Crystal record: Hf6SeS5 (P-62m)

This crystal was derived from TiSe (P63/mmc) by replacing Ti by Hf, then replacing 83.3% of the Se by S in an ordered pattern.

Our DFT code relaxed the cell in r2SCAN, with our DFT code's soft PAW datasets, plane waves to 500 eV, Gaussian smearing of 0.1 eV. A copy was also relaxed with the hybrid HSE06 (our DFT code) and PBEsol (our DFT code).

Computing times, on virtual CPUs of a shared AMD EPYC server
Method | k-points | One run
r2SCAN (our DFT code) | 6×6×4 | 81 s on 1 CPU
PBEsol (our DFT code) | 6×6×4 | 43 s on 1 CPU
LAK (VASP) | 6×6×4 | not given
HSE06 (our DFT code) | 6×6×4 | 56 s on 8 CPUs
RPA@r2SCAN (VASP) | n/a | not given
One run is the wall time to compute the 12-atom cell from scratch, at fixed geometry with those k-points, plus any analysis of its bands, orbitals and charges, which differs between methods. The RPA's time for a cell covers about twenty starts of its program, on the primitive cell and several k-meshes, which count as one run.

The formation energy's elemental references include the S8 molecule. HSE06 tends to make a metal's bands too wide and its moments too large, so a GGA is often nearer to measurement. The density of states is a broadened average over interpolated bands, and can be 20% or more from the value at the Fermi level itself. The k-mesh alone can make changes of about 3% in the density of states, so its trend here is hardly resolved.

Formation energy (eV/atom): r2SCAN gives −1.496, HSE06 gives −1.463, PBEsol gives −1.494
Volume per atom (Å³): r2SCAN gives 17.33, HSE06 gives 17.22, PBEsol gives 16.84
Bulk modulus (GPa): PBEsol gives 158
Density of states within 0.4 eV of E_F (states/eV per atom): r2SCAN gives 0.30, HSE06 gives 0.24, PBEsol gives 0.30
Shear modulus (GPa): PBEsol gives 99

It has no band gap in r2SCAN, and the states at the Fermi level are mainly Hf d. It has none in HSE06 either.

At 0 K, r2SCAN finds no imaginary vibration at the zone centre. Its r2SCAN energy of mixing from HfSe and HfS in the P63/mmc structure is +10 meV/atom. The RPA's numerical error is about 5 meV per atom in a crystal with a clear gap and 15 in one without, or at times three times that, so it doesn't resolve smaller differences. Between two structures, the frozen 4f shell of Hf can add up to 5 meV per atom for each 1% by which their volumes differ. In RPA@r2SCAN (VASP), at the r2SCAN geometry, this crystal's formation energy from the elements is −1.488 eV/atom, and its energy of mixing from HfSe and HfS in the P63/mmc structure is 14.6 meV/atom.

data_Hf6SeS5
_symmetry_space_group_name_H-M 'P-62m'
_symmetry_Int_Tables_number 189
_cell_length_a 5.808
_cell_length_b 5.808
_cell_length_c 7.12
_cell_angle_alpha 90
_cell_angle_beta 90
_cell_angle_gamma 120
loop_
_atom_site_label
_atom_site_fract_x
_atom_site_fract_y
_atom_site_fract_z
Hf1 0 0.3413 0.2461
S1 0 0.6696 0
S2 0.3333 0.6667 0.5
Se1 0 0 0.5